Relaxed structures: Cd3Se2Te

In Cd3Se2Te, every Cd atom was replaced by Zn or Hg. Each began in the structure of Cd3Se2Te, and the atoms and the lattice relaxed within its symmetry.

Cd3Se2Te (Imm2), relaxed in r2SCAN:
{"group": "Imm2", "cell": {"a": 4.443, "b": 13.319, "c": 6.258}, "sites": [["Cd", "2a", 0, 0, 0.9775], ["Cd", "4d", 0, 0.3256, 0.0111], ["Se", "4d", 0, 0.1686, 0.7488], ["Te", "2b", 0, 0.5, 0.7526]]}

Cd3Se2Te (Imm2), relaxed in PBEsol:
{"group": "Imm2", "cell": {"a": 4.402, "b": 13.195, "c": 6.202}, "sites": [["Cd", "2a", 0, 0, 0.9779], ["Cd", "4d", 0, 0.3257, 0.0109], ["Se", "4d", 0, 0.1685, 0.7488], ["Te", "2b", 0, 0.5, 0.7527]]}

Zn3Se2Te (Imm2), relaxed in r2SCAN:
{"group": "Imm2", "cell": {"a": 4.12, "b": 12.343, "c": 5.801}, "sites": [["Se", "4d", 0, 0.1686, 0.2506], ["Te", "2b", 0, 0.5, 0.2483], ["Zn", "2a", 0, 0, 0.0239], ["Zn", "4d", 0, 0.325, 0.9883]]}

Zn3Se2Te (Imm2), relaxed in PBEsol:
{"group": "Imm2", "cell": {"a": 4.093, "b": 12.264, "c": 5.765}, "sites": [["Se", "4d", 0, 0.1686, 0.2507], ["Te", "2b", 0, 0.5, 0.2481], ["Zn", "2a", 0, 0, 0.0239], ["Zn", "4d", 0, 0.325, 0.9883]]}

Hg3Se2Te (Imm2), relaxed in r2SCAN:
{"group": "Imm2", "cell": {"a": 4.472, "b": 13.407, "c": 6.295}, "sites": [["Hg", "2a", 0, 0, 0.0205], ["Hg", "4d", 0, 0.327, 0.9903], ["Se", "4d", 0, 0.1684, 0.2504], ["Te", "2b", 0, 0.5, 0.2481]]}

Hg3Se2Te (Imm2), relaxed in PBEsol:
{"group": "Imm2", "cell": {"a": 4.432, "b": 13.289, "c": 6.242}, "sites": [["Hg", "2a", 0, 0, 0.0204], ["Hg", "4d", 0, 0.327, 0.9903], ["Se", "4d", 0, 0.1684, 0.2505], ["Te", "2b", 0, 0.5, 0.2481]]}

Hg3Se2Te (Imm2), held on the lattice of Cd3Se2Te, relaxed in r2SCAN:
{"group": "Imm2", "cell": {"a": 4.443, "b": 13.32, "c": 6.258}, "sites": [["Hg", "2a", 0, 0, 0.021], ["Hg", "4d", 0, 0.3271, 0.9899], ["Se", "4d", 0, 0.1686, 0.2505], ["Te", "2b", 0, 0.5, 0.2481]]}

Hg3Se2Te (Imm2), held on the lattice of Cd3Se2Te, relaxed in PBEsol:
{"group": "Imm2", "cell": {"a": 4.402, "b": 13.195, "c": 6.202}, "sites": [["Hg", "2a", 0, 0, 0.0208], ["Hg", "4d", 0, 0.327, 0.9899], ["Se", "4d", 0, 0.1685, 0.2506], ["Te", "2b", 0, 0.5, 0.2481]]}
